Monoclinic Pd5Au2Zn2 from first principles

The starting structure is a calculated one from the Alexandria database (agm005562841).

Method
The geometry is from r2SCAN (our DFT code, 500 eV cutoff) under symmetry constraints. Single-point runs followed with the hybrid HSE06 (our DFT code). Values from PBEsol (our DFT code) and the machine-learned potential PET-OMAD-S follow a separate relaxation.

Computing times, on virtual CPUs of a shared AMD EPYC server
Method | k-points | One run
r2SCAN (our DFT code) | 8×8×5 | 1.8 min on 1 CPU
r2SCAN (VASP) | 8×8×5 | not given
PBEsol (our DFT code) | 8×8×5 | 67 s on 1 CPU
r2SCAN+SOC (our DFT code) | 8×8×5 | 2.5 min on 4 CPUs
HSE06 (our DFT code) | 8×8×5 | 2.7 min on 8 CPUs
PET-OMAD-S | n/a | under 1 s on 1 CPU
One run is the wall time to compute the 9-atom cell from scratch, at fixed geometry with those k-points, plus any analysis of its bands, orbitals and charges, which differs between methods.

HSE06 tends to make a metal's bands too wide and its moments too large, so a GGA is often nearer to measurement. The density of states is a broadened average over interpolated bands, and can be 20% or more from the value at the Fermi level itself.

Structure
Monoclinic, C2/m (No. 12), with a = 11.976 Å, b = 4.014 Å, c = 6.006 Å, β = 109.3°
Zn 4i (0.3479, 0, 0.006)
Pd 2a (0, 0, 0), 4i (0.1169, 0, 0.686), 4i (0.5557, 0, 0.335)
Au 4i (0.2227, 0, 0.315)

Properties
Property | r2SCAN | HSE06 | PBEsol | PET-OMAD-S
Formation energy (eV/atom) | −0.316 | n/a | −0.297 | −0.299
Volume per atom (Å³) | 15.14 | n/a | 14.79 | 14.76
Bulk modulus (GPa) | n/a | n/a | 177 | 168
Density of states at E_F (states/eV per atom) | 0.39 | 0.27 | 0.46 | n/a
Shear modulus (GPa) | n/a | n/a | 52 | 49
Debye temperature from elasticity (K) | n/a | n/a | 272 | 263
Highest phonon at Γ (cm⁻¹) | n/a | n/a | 216 | 210

It has no band gap in r2SCAN, and the states at the Fermi level are mainly Pd d. It has none in HSE06 either.

Stability
At 0 K, PBEsol finds no imaginary vibration at the zone centre.